Relaxed structures: CuZr

A uniaxial stress strained CuZr along [110]. Positive strain is tensile. The atoms and the rest of the lattice relaxed, so that the only stress is the imposed one.

CuZr (Pm-3m), -1% uniaxial strain along [110], relaxed in PBEsol (GPAW):
{"group": "Cmmm", "cell": {"a": 4.515, "b": 4.549, "c": 3.26}, "sites": [["Cu", "2a", 0, 0, 0], ["Zr", "2c", 0, 0.5, 0.5]]}

CuZr (Pm-3m), -0.5% uniaxial strain along [110], relaxed in PBEsol (GPAW):
{"group": "Cmmm", "cell": {"a": 4.538, "b": 4.555, "c": 3.242}, "sites": [["Cu", "2a", 0, 0, 0], ["Zr", "2c", 0, 0.5, 0.5]]}

CuZr (Pm-3m), +0.5% uniaxial strain along [110], relaxed in PBEsol (GPAW):
{"group": "Cmmm", "cell": {"a": 4.568, "b": 4.583, "c": 3.207}, "sites": [["Cu", "2a", 0, 0, 0], ["Zr", "2c", 0, 0.5, 0.5]]}

CuZr (Pm-3m), +1% uniaxial strain along [110], relaxed in PBEsol (GPAW):
{"group": "Cmmm", "cell": {"a": 4.575, "b": 4.606, "c": 3.188}, "sites": [["Cu", "2a", 0, 0, 0], ["Zr", "2c", 0, 0.5, 0.5]]}

CuZr (Pm-3m), +1% uniaxial strain along [110], other dimensions held, relaxed in PBEsol (GPAW):
{"group": "Cmmm", "cell": {"a": 4.561, "b": 4.606, "c": 3.225}, "sites": [["Cu", "2a", 0, 0, 0], ["Zr", "2c", 0, 0.5, 0.5]]}
